Tetragonal Y4Fe3Bi8 from first principles

The starting structure is that of Ce4Pd3Bi8 (P-4m2), with Pd replaced by Fe, and Ce replaced by Y.

Method
VASP relaxed the atoms and the lattice in PBE, with PBE PAW potentials (Fe_pv, Y_sv, Bi), a 520 eV cutoff, Gaussian smearing of 0.1 eV and 6×6×2 k-points along the computed cell's own vectors. The spins are collinear and spin–orbit coupling is left out, so no moment has an orbital part. An atom's moment is the part within a sphere round it, so the atoms' moments needn't add up to the cell's. In a test, such moments on V to Ni lay typically 0.2 to 0.4 μB from measured ordered moments. In a test, a search of spin orders like the one below ended with antiparallel spins for three in four known antiferromagnets, and with parallel ones for seven in eight ferromagnets.

Computing times, on virtual CPUs of a shared Intel Xeon server
Method | k-points | Work | Runs | Total CPU time
PBE (VASP) | 6×6×2 | 1 cell of 15 atoms, relaxed | 12 | 8.4 h
A total includes any relaxation, mostly from another method's geometry, and further runs for band edges, spin states, other properties or references, whose cells and meshes can differ.

The PBE formation energy is against the pure elements, each relaxed by the same method, and has no fitted corrections. In a test on known compounds, such values lay typically 0.05 eV per atom from measured enthalpies, and over 0.18 in one case of ten. It doesn't show whether the crystal is stable against other compounds.

Results
Property | Method and value
Net spin moment of the 15-atom cell | PBE gives 2.12 μB
Formation energy | PBE gives −0.311 eV/atom
Volume | PBE gives 26.23 Å³ per atom

In PBE the state given has antiparallel spins that don't cancel, and no gap or one of under 0.1 eV. Its spins started with sizes of 3 μB on Fe. The crystal was first relaxed from a start with parallel spins, and two other patterns of signs were then tried at that geometry. The lower lay 62 meV per atom of Fe below the first state, so it was relaxed in its turn and is the one given. The first had parallel spins, with a net moment of 6.22 μB for this cell. An order that wasn't tried may lie lower. The relaxation kept the symmetry of the atoms and their starting spins. Any distortions of under 0.02 Å were then averaged out.

Structure
The crystal is tetragonal, P-4m2 (No. 115), with a = 4.541 Å, c = 19.081 Å. These and the sites are of the conventional cell, and the computed one has 15 atoms.

Element | Site | Position | Spin moment in PBE (μB)
Fe | 1c | 1/2, 1/2, 1/2 | 1.85
Fe | 1a | 0, 0, 0 | 2.00
Fe | 1d | 0, 0, 1/2 | −1.85
Y | 2g | 1/2, 0, 0.1110 | −0.03
Y | 2g | 0, 1/2, 0.3870 | 0.00
Bi | 2g | 0, 1/2, 0.0693 | 0.00
Bi | 2g | 1/2, 0, 0.4239 | 0.00
Bi | 2f | 1/2, 1/2, 0.2484 | 0.01
Bi | 2e | 0, 0, 0.2483 | 0.00